Al4V3C6 (R-3m)

This crystal was derived from Al4Zr3C6 (R3m) by replacing Zr by V.

The geometry is from r2SCAN (VASP, 520 eV cutoff) under symmetry constraints. Values from PBEsol (Quantum ESPRESSO) and the machine-learned potential SevenNet-l3i5 follow a separate relaxation.

Computing times, on virtual CPUs of a shared Intel Xeon server
Method | k-points | One run
r2SCAN (VASP) | 10×10×10 | not given
PBEsol (Quantum ESPRESSO) | 10×10×10 | 2.3 min on 8 CPUs
OFR2 (VASP) | 10×10×10 | not given
SevenNet-l3i5 | n/a | 1.5 s on 1 CPU
One run is the wall time to compute the 13-atom cell from scratch, at fixed geometry with those k-points, plus any analysis of its bands, orbitals and charges, which differs between methods.

The formation energy's elemental references include diamond-cubic C. The density of states is a broadened average over interpolated bands, and can be 20% or more from the value at the Fermi level itself.

The crystal is trigonal (R-3m). Its primitive cell in extended XYZ format, in Å:
13
Lattice="3.171 0 0 -1.5855 -2.7461 0 0 1.8308 -15.2024" pbc="T T T"
C 0 0 -13.83
C 0 -1.831 -3.787
C 1.585 0.915 -9.211
C 1.585 -0.915 -0.951
C 1.585 -0.915 -6.376
C 1.585 -0.915 -11.535
Al 0 -1.831 -1.862
Al 0 -1.831 -6.015
Al 1.585 -0.915 -4.147
Al 1.585 -0.915 -8.301
V 1.585 -0.915 -14.856
V 0 0 -10.509
V 1.585 0.915 -12.683

Property | r2SCAN | PBEsol | SevenNet-l3i5
Formation energy (eV/atom) | −0.267 | −0.131 | −0.177
Volume per atom (Å³) | 10.18 | 10.09 | 10.16
Bulk modulus (GPa) | n/a | n/a | 197
Density of states within 0.4 eV of E_F (states/eV per atom) | 0.34 | 0.34 | n/a

It has no band gap in r2SCAN, and the states at the Fermi level are mainly V d.

At 0 K, SevenNet-l3i5 finds it unstable, with imaginary vibration at the zone centre (down to 88i cm⁻¹).